Relaxed structures: InSb5Te9

In InSb5Te9, every In atom was replaced by Sc, Ga or Bi. Each began in the structure of InSb5Te9, and the atoms and the lattice relaxed within its symmetry.

InSb5Te9 (P3m1), relaxed in r2SCAN+D3(BJ) (our DFT code):
{"group": "P3m1", "cell": {"a": 4.28, "c": 30.726}, "sites": [["In", "1a", 0, 0, 0.3979], ["Sb", "1a", 0, 0, 0.6014], ["Sb", "1b", "1/3", "2/3", 0.0651], ["Sb", "1b", "1/3", "2/3", 0.2708], ["Sb", "1c", "2/3", "1/3", 0.7301], ["Sb", "1c", "2/3", "1/3", 0.9365], ["Te", "1a", 0, 0, 0.001], ["Te", "1a", 0, 0, 0.2161], ["Te", "1a", 0, 0, 0.7854], ["Te", "1b", "1/3", "2/3", 0.4462], ["Te", "1b", "1/3", "2/3", 0.6661], ["Te", "1b", "1/3", "2/3", 0.8814], ["Te", "1c", "2/3", "1/3", 0.1204], ["Te", "1c", "2/3", "1/3", 0.3351], ["Te", "1c", "2/3", "1/3", 0.5465]]}

InSb5Te9 (P3m1), relaxed in rVV10 (our DFT code):
{"group": "P3m1", "cell": {"a": 4.39, "c": 30.44}, "sites": [["In", "1a", 0, 0, 0.4004], ["Sb", "1a", 0, 0, 0.5987], ["Sb", "1b", "1/3", "2/3", 0.0671], ["Sb", "1b", "1/3", "2/3", 0.2695], ["Sb", "1c", "2/3", "1/3", 0.7313], ["Sb", "1c", "2/3", "1/3", 0.9346], ["Te", "1a", 0, 0, 0.0011], ["Te", "1a", 0, 0, 0.2132], ["Te", "1a", 0, 0, 0.7881], ["Te", "1b", "1/3", "2/3", 0.4502], ["Te", "1b", "1/3", "2/3", 0.6657], ["Te", "1b", "1/3", "2/3", 0.8782], ["Te", "1c", "2/3", "1/3", 0.1238], ["Te", "1c", "2/3", "1/3", 0.3355], ["Te", "1c", "2/3", "1/3", 0.5426]]}

InSb5Te9 (P3m1), relaxed in BEEF-vdW (VASP):
{"group": "P3m1", "cell": {"a": 4.369, "c": 31.518}, "sites": [["In", "1a", 0, 0, 0.3979], ["Sb", "1a", 0, 0, 0.6021], ["Sb", "1b", "1/3", "2/3", 0.0644], ["Sb", "1b", "1/3", "2/3", 0.2708], ["Sb", "1c", "2/3", "1/3", 0.7301], ["Sb", "1c", "2/3", "1/3", 0.9367], ["Te", "1a", 0, 0, 0.0008], ["Te", "1a", 0, 0, 0.2169], ["Te", "1a", 0, 0, 0.7845], ["Te", "1b", "1/3", "2/3", 0.4456], ["Te", "1b", "1/3", "2/3", 0.6665], ["Te", "1b", "1/3", "2/3", 0.8825], ["Te", "1c", "2/3", "1/3", 0.1188], ["Te", "1c", "2/3", "1/3", 0.3344], ["Te", "1c", "2/3", "1/3", 0.5481]]}

ScSb5Te9 (P3m1), relaxed in rVV10 (our DFT code):
{"group": "P3m1", "cell": {"a": 4.352, "c": 30.738}, "sites": [["Sb", "1a", 0, 0, 0.599], ["Sb", "1b", "1/3", "2/3", 0.0665], ["Sb", "1b", "1/3", "2/3", 0.2693], ["Sb", "1c", "2/3", "1/3", 0.7314], ["Sb", "1c", "2/3", "1/3", 0.9343], ["Sc", "1a", 0, 0, 0.3977], ["Te", "1a", 0, 0, 0.0018], ["Te", "1a", 0, 0, 0.2145], ["Te", "1a", 0, 0, 0.7884], ["Te", "1b", "1/3", "2/3", 0.4456], ["Te", "1b", "1/3", "2/3", 0.6667], ["Te", "1b", "1/3", "2/3", 0.8783], ["Te", "1c", "2/3", "1/3", 0.1233], ["Te", "1c", "2/3", "1/3", 0.3396], ["Te", "1c", "2/3", "1/3", 0.5435]]}

GaSb5Te9 (P3m1), relaxed in rVV10 (our DFT code):
{"group": "P3m1", "cell": {"a": 4.349, "c": 30.367}, "sites": [["Ga", "1a", 0, 0, 0.4023], ["Sb", "1a", 0, 0, 0.5949], ["Sb", "1b", "1/3", "2/3", 0.0691], ["Sb", "1b", "1/3", "2/3", 0.2742], ["Sb", "1c", "2/3", "1/3", 0.7291], ["Sb", "1c", "2/3", "1/3", 0.9351], ["Te", "1a", 0, 0, 0.0018], ["Te", "1a", 0, 0, 0.2166], ["Te", "1a", 0, 0, 0.7866], ["Te", "1b", "1/3", "2/3", 0.4465], ["Te", "1b", "1/3", "2/3", 0.6625], ["Te", "1b", "1/3", "2/3", 0.8777], ["Te", "1c", "2/3", "1/3", 0.1264], ["Te", "1c", "2/3", "1/3", 0.3392], ["Te", "1c", "2/3", "1/3", 0.5379]]}

BiSb5Te9 (P3m1), relaxed in r2SCAN+D3(BJ) (our DFT code):
{"group": "P3m1", "cell": {"a": 4.301, "c": 30.981}, "sites": [["Bi", "1a", 0, 0, 0.3975], ["Sb", "1a", 0, 0, 0.605], ["Sb", "1b", "1/3", "2/3", 0.0627], ["Sb", "1b", "1/3", "2/3", 0.2667], ["Sb", "1c", "2/3", "1/3", 0.7319], ["Sb", "1c", "2/3", "1/3", 0.9358], ["Te", "1a", 0, 0, 0.2126], ["Te", "1a", 0, 0, 0.7864], ["Te", "1a", 0, 0, 0.9993], ["Te", "1b", "1/3", "2/3", 0.4544], ["Te", "1b", "1/3", "2/3", 0.6685], ["Te", "1b", "1/3", "2/3", 0.8813], ["Te", "1c", "2/3", "1/3", 0.1172], ["Te", "1c", "2/3", "1/3", 0.3302], ["Te", "1c", "2/3", "1/3", 0.5506]]}

BiSb5Te9 (P3m1), relaxed in rVV10 (our DFT code):
{"group": "P3m1", "cell": {"a": 4.41, "c": 30.711}, "sites": [["Bi", "1a", 0, 0, 0.3992], ["Sb", "1a", 0, 0, 0.6028], ["Sb", "1b", "1/3", "2/3", 0.0647], ["Sb", "1b", "1/3", "2/3", 0.2652], ["Sb", "1c", "2/3", "1/3", 0.7336], ["Sb", "1c", "2/3", "1/3", 0.934], ["Te", "1a", 0, 0, 0.2097], ["Te", "1a", 0, 0, 0.7893], ["Te", "1a", 0, 0, 0.9994], ["Te", "1b", "1/3", "2/3", 0.4573], ["Te", "1b", "1/3", "2/3", 0.6683], ["Te", "1b", "1/3", "2/3", 0.8783], ["Te", "1c", "2/3", "1/3", 0.1204], ["Te", "1c", "2/3", "1/3", 0.3306], ["Te", "1c", "2/3", "1/3", 0.5472]]}

BiSb5Te9 (P3m1), relaxed in BEEF-vdW (VASP):
{"group": "P3m1", "cell": {"a": 4.388, "c": 31.786}, "sites": [["Bi", "1a", 0, 0, 0.3968], ["Sb", "1a", 0, 0, 0.6055], ["Sb", "1b", "1/3", "2/3", 0.0625], ["Sb", "1b", "1/3", "2/3", 0.2668], ["Sb", "1c", "2/3", "1/3", 0.7318], ["Sb", "1c", "2/3", "1/3", 0.9362], ["Te", "1a", 0, 0, 0.2135], ["Te", "1a", 0, 0, 0.7854], ["Te", "1a", 0, 0, 0.9994], ["Te", "1b", "1/3", "2/3", 0.4528], ["Te", "1b", "1/3", "2/3", 0.6687], ["Te", "1b", "1/3", "2/3", 0.8827], ["Te", "1c", "2/3", "1/3", 0.116], ["Te", "1c", "2/3", "1/3", 0.3299], ["Te", "1c", "2/3", "1/3", 0.552]]}

BiSb5Te9 (P3m1), held on the lattice of InSb5Te9, relaxed in r2SCAN+D3(BJ) (our DFT code):
{"group": "P3m1", "cell": {"a": 4.279, "c": 30.697}, "sites": [["Bi", "1a", 0, 0, 0.398], ["Sb", "1a", 0, 0, 0.6045], ["Sb", "1b", "1/3", "2/3", 0.0632], ["Sb", "1b", "1/3", "2/3", 0.2662], ["Sb", "1c", "2/3", "1/3", 0.7323], ["Sb", "1c", "2/3", "1/3", 0.9353], ["Te", "1a", 0, 0, 0.2114], ["Te", "1a", 0, 0, 0.7875], ["Te", "1a", 0, 0, 0.9993], ["Te", "1b", "1/3", "2/3", 0.4556], ["Te", "1b", "1/3", "2/3", 0.6684], ["Te", "1b", "1/3", "2/3", 0.8802], ["Te", "1c", "2/3", "1/3", 0.1183], ["Te", "1c", "2/3", "1/3", 0.3302], ["Te", "1c", "2/3", "1/3", 0.5494]]}

BiSb5Te9 (P3m1), held on the lattice of InSb5Te9, relaxed in rVV10 (our DFT code):
{"group": "P3m1", "cell": {"a": 4.39, "c": 30.397}, "sites": [["Bi", "1a", 0, 0, 0.3995], ["Sb", "1a", 0, 0, 0.6025], ["Sb", "1b", "1/3", "2/3", 0.0651], ["Sb", "1b", "1/3", "2/3", 0.2648], ["Sb", "1c", "2/3", "1/3", 0.7339], ["Sb", "1c", "2/3", "1/3", 0.9336], ["Te", "1a", 0, 0, 0.2088], ["Te", "1a", 0, 0, 0.7901], ["Te", "1a", 0, 0, 0.9994], ["Te", "1b", "1/3", "2/3", 0.4584], ["Te", "1b", "1/3", "2/3", 0.6682], ["Te", "1b", "1/3", "2/3", 0.8774], ["Te", "1c", "2/3", "1/3", 0.1213], ["Te", "1c", "2/3", "1/3", 0.3306], ["Te", "1c", "2/3", "1/3", 0.5463]]}
